Relaxed structures: Li2TaNbO6

A uniaxial stress strained Li2TaNbO6 along [001]. Positive strain is tensile. Indices refer to the conventional cell of the ordered crystal (C2). The atoms and the rest of the lattice relaxed, so that the only stress is the imposed one.

Li2TaNbO6 (C2), +1% uniaxial strain along [001], relaxed in PBEsol (VASP):
{"group": "C2", "cell": {"a": 5.042, "b": 9.592, "c": 5.094, "beta": 102.35}, "sites": [["Li", "2b", 0, 0.3364, 0.5], ["Li", "2b", 0, 0.6622, 0.5], ["Nb", "2a", 0, 0.1573, 0], ["O", "4c", 0.1984, 0.0003, 0.2045], ["O", "4c", 0.2447, 0.207, 0.7656], ["O", "4c", 0.2452, 0.7932, 0.7638], ["Ta", "2a", 0, 0.8429, 0]]}

Li2TaNbO6 (C2), +2% uniaxial strain along [001], relaxed in PBEsol (VASP):
{"group": "C2", "cell": {"a": 5.047, "b": 9.588, "c": 5.144, "beta": 102.33}, "sites": [["Li", "2b", 0, 0.3344, 0.5], ["Li", "2b", 0, 0.6642, 0.5], ["Nb", "2a", 0, 0.1574, 0], ["O", "4c", 0.1972, 0.0004, 0.2027], ["O", "4c", 0.2436, 0.2076, 0.7669], ["O", "4c", 0.2441, 0.7927, 0.7651], ["Ta", "2a", 0, 0.8428, 0]]}

Li2TaNbO6 (C2), +3% uniaxial strain along [001], relaxed in PBEsol (VASP):
{"group": "C2", "cell": {"a": 5.052, "b": 9.583, "c": 5.193, "beta": 102.42}, "sites": [["Li", "2b", 0, 0.3327, 0.5], ["Li", "2b", 0, 0.6659, 0.5], ["Nb", "2a", 0, 0.1575, 0], ["O", "4c", 0.1964, 0.0004, 0.2012], ["O", "4c", 0.2422, 0.2081, 0.7682], ["O", "4c", 0.2427, 0.7921, 0.7664], ["Ta", "2a", 0, 0.8426, 0]]}

Li2TaNbO6 (C2), +3% uniaxial strain along [001], other dimensions held, relaxed in PBEsol (VASP):
{"group": "C2", "cell": {"a": 5.047, "b": 9.595, "c": 5.196, "beta": 102.77}, "sites": [["Li", "2b", 0, 0.3336, 0.5], ["Li", "2b", 0, 0.665, 0.5], ["Nb", "2a", 0, 0.1575, 0], ["O", "4c", 0.1977, 0.0004, 0.2017], ["O", "4c", 0.2412, 0.2081, 0.7682], ["O", "4c", 0.2417, 0.7922, 0.7665], ["Ta", "2a", 0, 0.8427, 0]]}
